Computed properties of Ag8InSbBi2 (P-4m2)

Ag8InSbBi2 was modelled from Ag4SnBi (F-43m) by replacing Sn by Sb, then making a 1 + 1 superlattice of Sb and In (001) planes.

The geometry is from r2SCAN (our DFT code, 500 eV cutoff) under symmetry constraints. Values from PBEsol (our DFT code) and the machine-learned potential PET-OMAD-S follow a separate relaxation.

Computing times, on virtual CPUs of a shared AMD EPYC server
Method | k-points | One run
r2SCAN (our DFT code) | 6×6×4 | 2.5 min on 1 CPU
r2SCAN (VASP) | 6×6×4 | not given
PBEsol (our DFT code) | 6×6×4 | 88 s on 1 CPU
r2SCAN+D3(BJ)-ATM (our DFT code) | 6×6×4 | 85 s on 1 CPU
HSE06 (VASP) | 3×3×2 | not given
PET-OMAD-S | n/a | under 1 s on 1 CPU
One run is the wall time to compute the 12-atom cell from scratch, at fixed geometry with those k-points, plus any analysis of its bands, orbitals and charges, which differs between methods.

The density of states is a broadened average over interpolated bands, and can be 20% or more from the value at the Fermi level itself.

The crystal is tetragonal (P-4m2). Its primitive cell in fractional coordinates:
a, b, c = 5.582, 5.582, 8.103 Å; α, β, γ = 90°, 90°, 90°
Ag 0 0.7506 0.3736
Ag 0.5 0.2479 0.8773
Ag 0.7521 0.5 0.1227
Ag 0.2494 0 0.6264
Ag 0 0.2494 0.3736
Ag 0.5 0.7521 0.8773
Ag 0.2479 0.5 0.1227
Ag 0.7506 0 0.6264
In 0 0 0
Sb 0.5 0.5 0.5
Bi 0.5 0 0.2498
Bi 0 0.5 0.7502

At 0 K, PBEsol finds a vibration that is very soft or unstable. In r2SCAN it is unstable against its elements.

Property | Method and value
Formation energy (eV/atom) | r2SCAN gives 0.104, PBEsol gives 0.044, PET-OMAD-S gives 0.047
Volume per atom (Å³) | r2SCAN gives 21.04, PBEsol gives 20.25, PET-OMAD-S gives 20.29
Density of states within 0.4 eV of E_F (states/eV per atom) | r2SCAN gives 0.35, PBEsol gives 0.34

It has no band gap in r2SCAN.